Trigonal MgLu2GeO6 from first principles

MgLu2GeO6 was built from MgIn2GeO6 (R3) by replacing In by Lu.

We optimised the atoms and lattice with plane-wave r2SCAN in our DFT code, keeping the symmetry. We then ran the hybrid HSE06 (VASP) on the result. For comparison we relaxed it with PBEsol (our DFT code) and the machine-learned potential SevenNet-0+D3(BJ).

Computing times, on virtual CPUs of a shared AMD EPYC server
Method | k-points | One run
r2SCAN (our DFT code) | 6×6×6 | 64 s on 1 CPU
PBEsol (our DFT code) | 6×6×6 | 33 s on 1 CPU
r2SCAN+D3(BJ)-ATM (our DFT code) | 6×6×6 | 2.3 min on 1 CPU
TASK (GPAW) | 6×6×6 | not given
B3PW91 (VASP) | 3×3×3 | not given
HSE06 (VASP) | 3×3×3 | not given
HSE06+BSE (VASP) | 5×5×5 | not given
SevenNet-0+D3(BJ) | n/a | under 1 s on 1 CPU
One run is the wall time to compute the 10-atom cell from scratch, at fixed geometry with those k-points, plus any analysis of its bands, orbitals and charges, which differs between methods. The time of a method with +BSE in its name includes its semilocal bands and screening, but not the run whose gap it borrows.

data_MgLu2GeO6
_symmetry_space_group_name_H-M 'R3'
_symmetry_Int_Tables_number 146
_cell_length_a 5.329
_cell_length_b 5.329
_cell_length_c 13.516
_cell_angle_alpha 90
_cell_angle_beta 90
_cell_angle_gamma 120
loop_
_atom_site_label
_atom_site_fract_x
_atom_site_fract_y
_atom_site_fract_z
O1 0.0313 0.6214 0.2643
O2 0.0668 0.3359 0.1031
Mg1 0 0 0.0014
Ge1 0 0 0.5072
Lu1 0 0 0.2264
Lu2 0 0 0.7274

Lu has 6 O at 2.17 to 2.34 Å; Mg has 6 O at 2.01 to 2.14 Å; Ge has 6 O at 1.88 to 1.94 Å.

Property | Method and value
Band gap (eV) | r2SCAN gives 4.89, HSE06 gives 6.01, PBEsol gives 4.03
Formation energy (eV/atom) | r2SCAN gives −3.061, PBEsol gives −2.872, SevenNet-0+D3(BJ) gives −3.003
Volume per atom (Å³) | r2SCAN gives 11.08, PBEsol gives 11.10, SevenNet-0+D3(BJ) gives 11.18
Mean static permittivity | r2SCAN gives 13.4, PBEsol gives 13.9
Bulk modulus (GPa) | PBEsol gives 136, SevenNet-0+D3(BJ) gives 133
Harmonic-mean electron mass (m_e) | r2SCAN gives 0.429, PBEsol gives 0.406

In r2SCAN the gap is indirect; the valence edge is mainly O p. TASK in the program GPAW disagrees on the harmonic-mean electron mass, giving 0.571 m_e. Excitons were added by the Bethe-Salpeter equation (HSE06+BSE, in VASP), on r2SCAN bands moved rigidly to the gap of HSE06. The equation's k-mesh and limited bands can put its refractive index 5% off, or 10% near the absorption edge. HSE06's gap is often 1 to 3 eV too narrow in a wide-gap crystal, and about 1 eV in a thin film, which puts the excitons too low by as much, and an index up to 15% too high. In HSE06+BSE, the mean refractive index at 589 nm is 2.00.

At 0 K, r2SCAN finds no imaginary vibration at the zone centre.